Relaxed structures from a DFT study of InP (F-43m) with S on 6.25% of the P sites (1.2×10²¹ cm⁻³); periodic array of neutral dopants, at the undoped r2SCAN+rVV10 lattice

They can include metastable forms, forms that only their symmetry keeps from distorting, and reference structures, such as a clean host or a free molecule. Many lattices were held, and may come from another functional.

A doped cell (In16P15S), relaxed in r2SCAN on the undoped crystal's lattice:
{"group": "I-43m", "cell": {"a": 11.771}, "sites": [["In", "8c", 0.1288, 0.1288, 0.8712], ["In", "24g", 0.1241, 0.3749, 0.6251], ["P", "6b", 0, 0, 0.5], ["P", "24g", 0.0013, 0.25, 0.25], ["S", "2a", 0, 0, 0]]}
